Relaxed structures: GaSe

In GaSe, one Ga atom in 16 was replaced by Ti, V or Ru. All runs used one cell of 32 atoms, in which the atoms and the lattice relaxed.

Ti substituting for Ga in GaSe (P63/mmc), 1 in 16, spin-polarized, relaxed in r2SCAN+D3(BJ):
{"group": "P3m1", "cell": {"a": 7.535, "c": 16.106}, "sites": [["Ga", "1a", 0, 0, 0.3184], ["Ga", "1c", "2/3", "1/3", 0.6745], ["Ga", "1c", "2/3", "1/3", 0.8253], ["Ga", "3d", 0.0054, 0.5027, 0.3299], ["Ga", "3d", 0.1668, 0.3337, 0.6746], ["Ga", "3d", 0.1671, 0.3342, 0.8256], ["Ga", "3d", 0.5003, 0.0007, 0.1785], ["Se", "1a", 0, 0, 0.6038], ["Se", "1a", 0, 0, 0.8965], ["Se", "1c", "2/3", "1/3", 0.1064], ["Se", "1c", "2/3", "1/3", 0.397], ["Se", "3d", 0.1649, 0.3299, 0.3994], ["Se", "3d", 0.174, 0.3479, 0.0996], ["Se", "3d", 0.5, 0.0001, 0.6033], ["Se", "3d", 0.5003, 0.0006, 0.897], ["Ti", "1a", 0, 0, 0.1546]]}

Ti substituting for Ga in GaSe (P63/mmc), 1 in 16, spin-polarized, relaxed in rVV10:
{"group": "P3m1", "cell": {"a": 7.716, "c": 16.065}, "sites": [["Ga", "1a", 0, 0, 0.3148], ["Ga", "1c", "2/3", "1/3", 0.6728], ["Ga", "1c", "2/3", "1/3", 0.827], ["Ga", "3d", 0.005, 0.5025, 0.3329], ["Ga", "3d", 0.1668, 0.3336, 0.673], ["Ga", "3d", 0.1672, 0.3344, 0.8274], ["Ga", "3d", 0.5016, 0.0033, 0.178], ["Se", "1a", 0, 0, 0.6004], ["Se", "1a", 0, 0, 0.9], ["Se", "1c", "2/3", "1/3", 0.1024], ["Se", "1c", "2/3", "1/3", 0.4021], ["Se", "3d", 0, 0.5, 0.6], ["Se", "3d", 0.1636, 0.3271, 0.4019], ["Se", "3d", 0.1732, 0.3465, 0.097], ["Se", "3d", 0.5004, 0.0007, 0.9006], ["Ti", "1a", 0, 0, 0.1483]]}

V substituting for Ga in GaSe (P63/mmc), 1 in 16, spin-polarized, relaxed in r2SCAN+D3(BJ):
{"group": "P3m1", "cell": {"a": 7.527, "c": 16.087}, "sites": [["Ga", "1a", 0, 0, 0.3194], ["Ga", "1c", "2/3", "1/3", 0.6743], ["Ga", "1c", "2/3", "1/3", 0.8254], ["Ga", "3d", 0.0044, 0.5022, 0.3289], ["Ga", "3d", 0.1668, 0.3337, 0.6744], ["Ga", "3d", 0.167, 0.334, 0.8255], ["Ga", "3d", 0.5001, 0.0001, 0.1775], ["Se", "1a", 0, 0, 0.6033], ["Se", "1a", 0, 0, 0.8966], ["Se", "1c", "2/3", "1/3", 0.1059], ["Se", "1c", "2/3", "1/3", 0.397], ["Se", "3d", 0.1651, 0.3302, 0.3988], ["Se", "3d", 0.1713, 0.3427, 0.1013], ["Se", "3d", 0.5, 0.0001, 0.6029], ["Se", "3d", 0.5002, 0.0004, 0.8972], ["V", "1a", 0, 0, 0.1588]]}

V substituting for Ga in GaSe (P63/mmc), 1 in 16, spin-polarized, relaxed in rVV10:
{"group": "P3m1", "cell": {"a": 7.703, "c": 16.056}, "sites": [["Ga", "1a", 0, 0, 0.3153], ["Ga", "1c", "2/3", "1/3", 0.6728], ["Ga", "1c", "2/3", "1/3", 0.8271], ["Ga", "3d", 0.0047, 0.5023, 0.3318], ["Ga", "3d", 0.1669, 0.3338, 0.6729], ["Ga", "3d", 0.1672, 0.3343, 0.8272], ["Ga", "3d", 0.501, 0.002, 0.1772], ["Se", "1a", 0, 0, 0.6002], ["Se", "1a", 0, 0, 0.8998], ["Se", "1c", "2/3", "1/3", 0.1025], ["Se", "1c", "2/3", "1/3", 0.4014], ["Se", "3d", 0.1636, 0.3273, 0.4014], ["Se", "3d", 0.1702, 0.3403, 0.0986], ["Se", "3d", 0.5, 0.0001, 0.5995], ["Se", "3d", 0.5002, 0.0004, 0.9008], ["V", "1a", 0, 0, 0.153]]}

Ru substituting for Ga in GaSe (P63/mmc), 1 in 16, spin-polarized, relaxed in r2SCAN+D3(BJ):
{"group": "P3m1", "cell": {"a": 7.523, "c": 15.962}, "sites": [["Ga", "1a", 0, 0, 0.3141], ["Ga", "1c", "2/3", "1/3", 0.6741], ["Ga", "1c", "2/3", "1/3", 0.8266], ["Ga", "3d", 0.1668, 0.3337, 0.6743], ["Ga", "3d", 0.1669, 0.3339, 0.8265], ["Ga", "3d", 0.5001, 0.0003, 0.3283], ["Ga", "3d", 0.5016, 0.0031, 0.1769], ["Ru", "1a", 0, 0, 0.1605], ["Se", "1a", 0, 0, 0.6027], ["Se", "1a", 0, 0, 0.8981], ["Se", "1c", "2/3", "1/3", 0.1031], ["Se", "1c", "2/3", "1/3", 0.4004], ["Se", "3d", 0.0002, 0.5001, 0.6021], ["Se", "3d", 0.1632, 0.3265, 0.3957], ["Se", "3d", 0.1685, 0.337, 0.1042], ["Se", "3d", 0.5, 0.0001, 0.8988]]}

Ru substituting for Ga in GaSe (P63/mmc), 1 in 16, spin-polarized, relaxed in rVV10:
{"group": "P3m1", "cell": {"a": 7.702, "c": 15.956}, "sites": [["Ga", "1a", 0, 0, 0.313], ["Ga", "1c", "2/3", "1/3", 0.6725], ["Ga", "1c", "2/3", "1/3", 0.8281], ["Ga", "3d", 0.0006, 0.5003, 0.3307], ["Ga", "3d", 0.1669, 0.3339, 0.6726], ["Ga", "3d", 0.1671, 0.3342, 0.8278], ["Ga", "3d", 0.5014, 0.0028, 0.1761], ["Ru", "1a", 0, 0, 0.1571], ["Se", "1a", 0, 0, 0.5995], ["Se", "1a", 0, 0, 0.9007], ["Se", "1c", "2/3", "1/3", 0.1007], ["Se", "1c", "2/3", "1/3", 0.404], ["Se", "3d", 0.0001, 0.5, 0.5987], ["Se", "3d", 0.1626, 0.3252, 0.399], ["Se", "3d", 0.1674, 0.3348, 0.1011], ["Se", "3d", 0.5, 0, 0.902]]}
